Computed properties of In4GaSbAs4 (I-4m2)

This crystal was modelled from In4GaPAs4 (I-4m2; itself made from InAs by substitution) by replacing P by Sb.

The geometry is from PBEsol (VASP, 520 eV cutoff) under symmetry constraints. Single-point runs followed with the hybrid HSE03 (VASP). Values from the machine-learned potential PET-OMAD-S follow a separate relaxation.

Computing times, on virtual CPUs of a shared server
Method | k-points | One run
PBEsol (VASP) | 6×6×6 | 2.8 min on 2 CPUs
TPSS (VASP) | 6×6×6 | 8.3 min on 2 CPUs
HSE03 (VASP) | 3×3×3 | 4.7 min on 8 CPUs
PET-OMAD-S | n/a | under 1 s on 1 CPU
One run is the wall time to compute the 10-atom cell from scratch, at fixed geometry with those k-points, plus any analysis of its bands, orbitals and charges, which differs between methods.

Tetragonal, I-4m2 (No. 119), with a = 4.311 Å, c = 30.437 Å
Sb 2b (0, 0, 1/2)
Ga 2c (0, 1/2, 1/4)
As 4e (0, 0, 0.1071), 4e (0, 0, 0.2928)
In 4f (0, 1/2, 0.0571), 4f (1/2, 0, 0.1570)

Ga has 4 As at 2.52 Å.

Property | Method and value
Band gap (eV) | PBEsol gives 0.00, HSE03 gives 0.15
Formation energy (eV/atom) | PBEsol gives −0.162, PET-OMAD-S gives −0.170
Volume per atom (Å³) | PBEsol gives 28.29, PET-OMAD-S gives 28.29
Bulk modulus (GPa) | PET-OMAD-S gives 52

It has no band gap in PBEsol. The tight-binding model GFN1-xTB has no result, as it failed a test of convergence.

At 0 K, PET-OMAD-S finds no imaginary vibration in a supercell of 40 atoms.